Relaxed structures: NiSnSb

In NiSnSb, one Ni atom in 8 was replaced by Co or Pd. All runs used one cell of 24 atoms, in which the atoms and the lattice relaxed.

NiSnSb (Pmn21), relaxed in r2SCAN (our DFT code):
{"group": "Pmn2_1", "cell": {"a": 3.543, "b": 5.404, "c": 6.518}, "sites": [["Ni", "2a", 0, 0.2386, 0.9997], ["Sb", "2a", 0, 0.0472, 0.6431], ["Sn", "2a", 0, 0.4579, 0.352]]}

NiSnSb (Pmn21), relaxed in PBEsol (our DFT code):
{"group": "Pmn2_1", "cell": {"a": 3.443, "b": 5.457, "c": 6.474}, "sites": [["Ni", "2a", 0, 0.2395, 0], ["Sb", "2a", 0, 0.0506, 0.644], ["Sn", "2a", 0, 0.4557, 0.3508]]}

NiSnSb (Pmn21), relaxed in BEEF-vdW (VASP):
{"group": "Pmn2_1", "cell": {"a": 3.53, "b": 5.563, "c": 6.636}, "sites": [["Ni", "2a", 0, 0.2382, 0.9998], ["Sb", "2a", 0, 0.0505, 0.6438], ["Sn", "2a", 0, 0.4551, 0.3512]]}

NiSnSb (Pmn21), relaxed in HSE06 (our DFT code) (doubtful: it relaxed to a cell whose proportions differ from the given one's by over 8%):
{"group": "Pmn2_1", "cell": {"a": 3.334, "b": 5.65, "c": 6.466}, "sites": [["Ni", "2a", 0, 0.2397, 0.0002], ["Sb", "2a", 0, 0.0569, 0.6412], ["Sn", "2a", 0, 0.4509, 0.3534]]}

Co substituting for Ni in NiSnSb (Pmn21), 1 in 8, relaxed in r2SCAN (our DFT code):
24
Lattice="0 5.4372 6.5312 0 -5.4382 6.5319 6.9906 -5.4377 0.0004" pbc="T T T"
Sn 3.497 -2.95 2.309
Ni 5.263 -6.736 3.265
Ni 1.728 -1.298 3.265
Sb 3.493 -5.184 4.195
Sb 0 0.295 4.201
Sb 3.497 0.254 4.195
Sn 5.283 -7.914 5.565
Sn 1.707 -2.476 5.565
Sn 5.218 -2.491 5.567
Sn 1.773 2.947 5.567
Co 0 -4.155 6.529
Ni 3.457 -4.139 6.531
Ni 0 1.303 6.532
Ni 3.534 1.299 6.53
Sb 1.71 -5.706 7.465
Sb 5.223 -5.691 7.462
Sb 1.768 -0.253 7.461
Sb 5.28 -0.269 7.464
Sn 0 -2.959 8.787
Sn 3.494 -2.95 8.84
Sn 0 2.454 8.837
Ni 5.26 -6.738 9.793
Ni 1.73 -1.3 9.793
Sb 0 0.265 10.769

Co substituting for Ni in NiSnSb (Pmn21), 1 in 8, relaxed in PBEsol (our DFT code):
24
Lattice="0 5.4237 6.4861 0 -5.4231 6.4855 6.8979 -5.4234 -0.0003" pbc="T T T"
Sn 3.451 -2.94 2.281
Ni 5.194 -6.721 3.243
Ni 1.703 -1.298 3.244
Sb 3.447 -5.167 4.174
Sb 0 0.299 4.181
Sb 3.451 0.257 4.174
Sn 5.212 -7.894 5.517
Sn 1.686 -2.471 5.517
Sn 5.149 -2.483 5.517
Sn 1.748 2.94 5.517
Co 0 -4.14 6.485
Ni 3.411 -4.124 6.485
Ni 0 1.304 6.488
Ni 3.487 1.299 6.485
Sb 1.69 -5.694 7.421
Sb 5.154 -5.679 7.417
Sb 1.744 -0.256 7.417
Sb 5.208 -0.271 7.421
Sn 0 -2.948 8.714
Sn 3.447 -2.94 8.767
Sn 0 2.448 8.767
Ni 5.194 -6.721 9.725
Ni 1.704 -1.297 9.725
Sb 0 0.27 10.705

Co substituting for Ni in NiSnSb (Pmn21), 1 in 8, relaxed in BEEF-vdW (VASP):
24
Lattice="0 5.5526 6.63 0 -5.5527 6.63 7.0511 -5.5527 0" pbc="T T T"
Sn 3.527 -3.013 2.338
Ni 5.311 -6.874 3.315
Ni 1.74 -1.321 3.315
Sb 3.524 -5.289 4.26
Sb 0 0.311 4.268
Sb 3.527 0.264 4.26
Sn 5.329 -8.082 5.644
Sn 1.722 -2.529 5.644
Sn 5.263 -2.538 5.646
Sn 1.788 3.014 5.646
Co 0 -4.248 6.629
Ni 3.488 -4.231 6.627
Ni 0 1.326 6.631
Ni 3.563 1.322 6.627
Sb 1.724 -5.828 7.583
Sb 5.268 -5.817 7.577
Sb 1.783 -0.265 7.577
Sb 5.327 -0.275 7.583
Sn 0 -3.023 8.909
Sn 3.524 -3.014 8.968
Sn 0 2.501 8.968
Ni 5.31 -6.874 9.941
Ni 1.741 -1.322 9.941
Sb 0 0.276 10.944

Co substituting for Ni in NiSnSb (Pmn21), 1 in 8, relaxed in HSE06 (our DFT code):
24
Lattice="0 5.4404 6.5318 0 -5.4371 6.5289 6.8678 -5.4388 -0.0014" pbc="T T T"
Sn 3.435 -2.966 2.302
Ni 5.167 -6.736 3.261
Ni 1.7 -1.297 3.263
Sb 3.433 -5.167 4.201
Sb 0 0.31 4.205
Sb 3.435 0.272 4.202
Sn 5.188 -7.907 5.557
Sn 1.68 -2.468 5.559
Sn 5.129 -2.465 5.563
Sn 1.739 2.974 5.565
Co 0 -4.15 6.525
Ni 3.414 -4.135 6.528
Ni 0 1.308 6.532
Ni 3.454 1.303 6.529
Sb 1.684 -5.711 7.463
Sb 5.137 -5.713 7.462
Sb 1.731 -0.274 7.463
Sb 5.184 -0.272 7.464
Sn 0 -2.975 8.777
Sn 3.433 -2.965 8.832
Sn 0 2.445 8.835
Ni 5.169 -6.738 9.789
Ni 1.699 -1.3 9.791
Sb 0 0.28 10.775

Pd substituting for Ni in NiSnSb (Pmn21), 1 in 8, relaxed in r2SCAN (our DFT code):
24
Lattice="0 5.6422 6.5128 0 -5.6455 6.5156 6.8577 -5.6438 0.0014" pbc="T T T"
Sn 3.433 -3.099 2.292
Ni 5.088 -6.995 3.26
Ni 1.77 -1.351 3.258
Sb 3.426 -5.317 4.185
Sb 0 0.259 4.172
Sb 3.431 0.327 4.183
Sn 5.077 -8.161 5.548
Sn 1.78 -2.517 5.546
Sn 5.153 -2.573 5.557
Sn 1.705 3.071 5.555
Pd 0 -4.268 6.525
Ni 3.434 -4.295 6.517
Ni 0 1.345 6.514
Ni 3.424 1.348 6.516
Sb 1.786 -6.002 7.445
Sb 5.144 -5.947 7.435
Sb 5.071 -0.358 7.444
Sb 1.714 -0.303 7.433
Sn 3.425 -3.101 8.806
Sn 0 2.591 8.825
Sn 0 -3.049 8.922
Ni 5.09 -6.996 9.775
Ni 1.767 -1.352 9.773
Sb 0 0.264 10.599

Pd substituting for Ni in NiSnSb (Pmn21), 1 in 8, relaxed in PBEsol (our DFT code):
24
Lattice="0 5.6372 6.4646 0 -5.6426 6.4692 6.7446 -5.6399 0.0023" pbc="T T T"
Sn 3.376 -3.104 2.263
Ni 4.988 -6.992 3.239
Ni 1.757 -1.352 3.237
Ni 4.985 -1.35 3.239
Sb 0 0.256 4.149
Sb 3.372 -5.3 4.169
Sb 3.372 0.34 4.167
Sn 4.995 -8.159 5.496
Sn 5.069 -2.573 5.504
Sn 1.749 -2.519 5.494
Sn 1.676 3.067 5.502
Pd 0 -4.269 6.48
Ni 3.377 -4.292 6.474
Ni 0 1.345 6.468
Ni 3.368 1.348 6.472
Sb 1.755 -6.004 7.4
Sb 5.062 -5.95 7.391
Sb 4.99 -0.364 7.397
Sb 1.683 -0.31 7.388
Sn 3.368 -3.107 8.73
Sn 0 2.597 8.75
Sn 0 -3.039 8.852
Ni 1.76 -1.353 9.706
Sb 0 0.26 10.526

Pd substituting for Ni in NiSnSb (Pmn21), 1 in 8, relaxed in BEEF-vdW (VASP):
24
Lattice="0 5.7605 6.6161 0 -5.7686 6.623 6.9137 -5.7646 0.0035" pbc="T T T"
Sn 3.461 -3.17 2.322
Ni 5.12 -7.14 3.315
Ni 1.794 -1.376 3.312
Sb 0 0.262 4.244
Sb 3.456 -5.421 4.263
Sb 3.458 0.343 4.259
Sn 5.118 -8.336 5.631
Sn 1.796 -2.572 5.627
Sn 5.195 -2.632 5.637
Sn 1.718 3.132 5.634
Pd 0 -4.369 6.635
Ni 3.461 -4.394 6.626
Ni 0 1.366 6.62
Ni 3.453 1.371 6.623
Sb 1.804 -6.141 7.571
Sb 5.186 -6.081 7.565
Sb 5.11 -0.377 7.568
Sb 1.728 -0.317 7.562
Sn 3.452 -3.174 8.941
Sn 0 2.649 8.958
Sn 0 -3.114 9.071
Ni 5.12 -7.143 9.938
Ni 1.793 -1.378 9.935
Sb 0 0.269 10.769

Pd substituting for Ni in NiSnSb (Pmn21), 1 in 8, relaxed in HSE06 (our DFT code):
24
Lattice="0 5.6733 6.499 0 -5.6813 6.5058 6.7029 -5.6773 0.0034" pbc="T T T"
Sn 3.352 -3.134 2.29
Ni 4.984 -7.04 3.255
Ni 1.719 -1.363 3.252
Sb 3.354 -5.339 4.181
Sb 0 0.286 4.172
Sb 3.349 0.338 4.177
Sn 4.967 -8.193 5.538
Sn 5.034 -2.574 5.543
Sn 1.736 -2.516 5.534
Sn 1.669 3.103 5.54
Pd 0 -4.298 6.514
Ni 3.354 -4.321 6.506
Ni 0 1.354 6.501
Ni 3.349 1.356 6.503
Sb 1.745 -6.056 7.436
Sb 5.026 -6 7.428
Sb 4.958 -0.378 7.433
Sb 1.677 -0.323 7.425
Sn 3.351 -3.138 8.793
Sn 0 2.58 8.798
Sn 0 -3.091 8.902
Ni 4.977 -7.043 9.759
Ni 1.726 -1.366 9.756
Sb 0 0.286 10.585
